Hf7CrZn4N4 (Cm)

Hf7CrZn4N4 was built from Ti2ZnN (P63/mmc) by replacing Ti by Cr, then replacing 87.5% of the Cr by Hf in an ordered pattern.

We optimised the atoms and lattice with plane-wave r2SCAN, keeping the symmetry. For comparison we relaxed it with PBEsol and the machine-learned potential MACE-MPA-0.

Computing times, on virtual CPUs of a shared AMD EPYC server
Method | k-points | One run
r2SCAN | 10×10×10 | 8.6 min on 16 CPUs
PBEsol | 10×10×10 | 7.6 min on 16 CPUs
HSE06 | 6×6×6 | 5.2 min on 16 CPUs
MACE-MPA-0 | n/a | under 1 s on 1 CPU
PBEsol+DMFT (w2dynamics) | 12×6×12 | not given
One run is the wall time to compute the 16-atom cell from scratch, at fixed geometry with those k-points, plus any analysis of its bands, orbitals and charges, which differs between methods. DMFT's k-points and times are for primitive cells, which can have fewer atoms, and one run covers its bands and all the iterations of its loop.

r2SCAN tends to overstate a metal's moments. The spins were started parallel, and another order may lie lower.

The crystal is monoclinic (Cm). Its primitive cell in extended XYZ format, in Å:
16
Lattice="-3.1944 0 0 0 5.5296 0.0133 1.5972 -2.8069 -13.6006" pbc="T T T"
N 0 0.017 -0.089
N -1.597 2.776 -0.104
N -1.597 2.699 -6.738
N 0 -0.026 -6.772
Hf -1.597 -0.976 -5.573
Hf 0 1.8 -5.44
Hf 0 3.633 -8.005
Hf -1.597 0.888 -7.999
Hf 0 -1.882 -12.426
Hf -1.597 0.894 -12.473
Hf 0 1.837 -1.333
Cr -1.597 4.66 -1.091
Zn -1.597 -0.929 -10.227
Zn 0 1.775 -10.23
Zn 0 3.982 -3.261
Zn -1.597 0.675 -3.344

Formation energy (eV/atom): r2SCAN gives −0.927, PBEsol gives −0.920, MACE-MPA-0 gives −0.888
Spin moment per atom (μB): r2SCAN gives 0.09, PBEsol gives 0.06
Volume per atom (Å³): r2SCAN gives 15.01, PBEsol gives 14.65, MACE-MPA-0 gives 15.14
Bulk modulus (GPa): MACE-MPA-0 gives 126

It has no band gap in r2SCAN, and the states at the Fermi level are mainly Hf d. Dynamical mean-field theory (PBEsol+DMFT in w2dynamics; U = 5.7 eV and J = 0.7 eV on Cr d; a static U of 6 eV on N p) describes the paramagnet at 600 K. Such results depend on U and J, and some true Mott insulators stay metals. The paramagnet is a metal whose quasiparticles are damped, so its mass enhancement is rough. It has a mass enhancement of 1.9 and unscreened d moments of up to 1.7 μB.

At 0 K, MACE-MPA-0 finds no imaginary vibration in a supercell of 64 atoms. Its r2SCAN energy of mixing from Cr2ZnN and Hf2ZnN in the P63/mmc structure is −7 meV/atom.